Relaxed structures: BaCuSF

The outermost plane of F on both faces of a (100) film of BaCuSF was replaced by H, Cl or Br. The film has 16 atoms in its cell. They relaxed, at the in-plane lattice that an earlier step gave it.

A (100) film of BaCuSF, about 8 Å thick, relaxed in PBEsol (our DFT code):
16
Lattice="4.0352 0 0 0 8.961 0 0 0 19.0539" pbc="T T F"
F 0 4.024 6.222
S 2.018 8.175 6.529
Ba 2.018 2.584 6.568
Cu 0 8.908 7.202
Ba 0 5.895 8.189
F 2.018 4.347 8.417
Cu 2.018 8.911 8.743
S 0 1.656 8.751
Cu 0 0.05 10.311
S 2.018 7.305 10.303
F 0 4.614 10.637
Ba 2.018 3.066 10.865
Cu 2.018 0.053 11.852
S 0 0.786 12.525
Ba 0 6.377 12.486
F 2.018 4.937 12.832

A (100) film of BaCuSF, about 8 Å thick, relaxed in r2SCAN (VASP):
16
Lattice="4.0352 0 0 0 8.961 0 0 0 19.0539" pbc="T T F"
F 0 4.048 6.158
Ba 2.018 2.582 6.493
S 2.018 8.149 6.476
Cu 0 8.892 7.147
Ba 0 5.887 8.172
F 2.018 4.325 8.394
S 0 1.641 8.728
Cu 2.018 8.904 8.718
Cu 0 0.057 10.336
S 2.018 7.32 10.325
F 0 4.636 10.66
Ba 2.018 3.074 10.882
Cu 2.018 0.069 11.907
S 0 0.812 12.578
Ba 0 6.379 12.561
F 2.018 4.913 12.896

A (100) film of BaCuSF, about 8 Å thick, with H for the outermost F, relaxed in PBEsol (our DFT code):
16
Lattice="4.0352 0 0 0 8.961 0 0 0 19.6092" pbc="T T F"
H 0 4.001 6.521
Ba 2.018 2.532 6.826
S 2.018 8.158 6.815
Cu 0 8.891 7.487
Ba 0 5.886 8.491
F 2.018 4.33 8.664
S 0 1.659 9.018
Cu 2.018 8.904 9.024
Cu 0 0.057 10.585
S 2.018 7.302 10.591
F 0 4.631 10.945
Ba 2.018 3.075 11.119
Cu 2.018 0.07 12.122
S 0 0.803 12.794
Ba 0 6.429 12.784
H 2.018 4.96 13.088

A (100) film of BaCuSF, about 8 Å thick, with H for the outermost F, relaxed in r2SCAN (VASP):
16
Lattice="4.0352 0 0 0 8.961 0 0 0 19.6092" pbc="T T F"
H 0 4.025 6.411
Ba 2.018 2.541 6.749
S 2.018 8.131 6.765
Cu 0 8.878 7.428
Ba 0 5.883 8.47
F 2.018 4.312 8.642
S 0 1.643 8.998
Cu 2.018 8.904 9.001
Cu 0 0.057 10.609
S 2.018 7.318 10.611
F 0 4.649 10.967
Ba 2.018 3.078 11.139
Cu 2.018 0.083 12.181
S 0 0.83 12.844
Ba 0 6.42 12.86
H 2.018 4.936 13.199

A (100) film of BaCuSF, about 8 Å thick, with Cl for the outermost F, relaxed in PBEsol (our DFT code):
16
Lattice="4.0352 0 0 0 8.961 0 0 0 19.6092" pbc="T T F"
Cl 0 4.344 5.787
Ba 2.018 2.437 6.772
S 2.018 8.119 6.854
Cu 0 8.858 7.514
Ba 0 5.888 8.51
F 2.018 4.294 8.621
S 0 1.671 8.994
Cu 2.018 8.883 9.042
Cu 0 0.078 10.568
S 2.018 7.29 10.616
F 0 4.667 10.988
Ba 2.018 3.073 11.099
Cu 2.018 0.103 12.095
S 0 0.842 12.756
Ba 0 6.524 12.838
Cl 2.018 4.617 13.822

A (100) film of BaCuSF, about 8 Å thick, with Cl for the outermost F, relaxed in r2SCAN (VASP):
16
Lattice="4.0352 0 0 0 8.961 0 0 0 19.6092" pbc="T T F"
Cl 0 4.38 5.697
Ba 2.018 2.44 6.696
S 2.018 8.099 6.804
Cu 0 8.852 7.455
Ba 0 5.882 8.492
F 2.018 4.282 8.593
S 0 1.662 8.971
Cu 2.018 8.862 9.016
Cu 0 0.099 10.593
S 2.018 7.299 10.638
F 0 4.679 11.017
Ba 2.018 3.079 11.117
Cu 2.018 0.109 12.154
S 0 0.862 12.805
Ba 0 6.521 12.914
Cl 2.018 4.581 13.913

A (100) film of BaCuSF, about 8 Å thick, with Br for the outermost F, relaxed in PBEsol (our DFT code):
16
Lattice="4.0352 0 0 0 8.961 0 0 0 19.6092" pbc="T T F"
Br 0 4.444 5.575
Ba 2.018 2.417 6.758
S 2.018 8.107 6.862
Cu 0 8.851 7.518
Ba 0 5.888 8.521
F 2.018 4.288 8.607
S 0 1.673 8.986
Cu 2.018 8.877 9.045
Cu 0 0.084 10.565
S 2.018 7.288 10.623
F 0 4.673 11.002
Ba 2.018 3.073 11.089
Cu 2.018 0.11 12.092
S 0 0.854 12.747
Ba 0 6.544 12.851
Br 2.018 4.517 14.034

A (100) film of BaCuSF, about 8 Å thick, with Br for the outermost F, relaxed in r2SCAN (VASP):
16
Lattice="4.0352 0 0 0 8.961 0 0 0 19.6092" pbc="T T F"
Br 0 4.478 5.482
Ba 2.018 2.42 6.682
S 2.018 8.091 6.813
Cu 0 8.846 7.46
Ba 0 5.882 8.5
F 2.018 4.277 8.576
S 0 1.665 8.966
Cu 2.018 8.861 9.021
Cu 0 0.1 10.588
S 2.018 7.296 10.643
F 0 4.684 11.033
Ba 2.018 3.079 11.109
Cu 2.018 0.115 12.15
S 0 0.87 12.796
Ba 0 6.541 12.927
Br 2.018 4.483 14.127
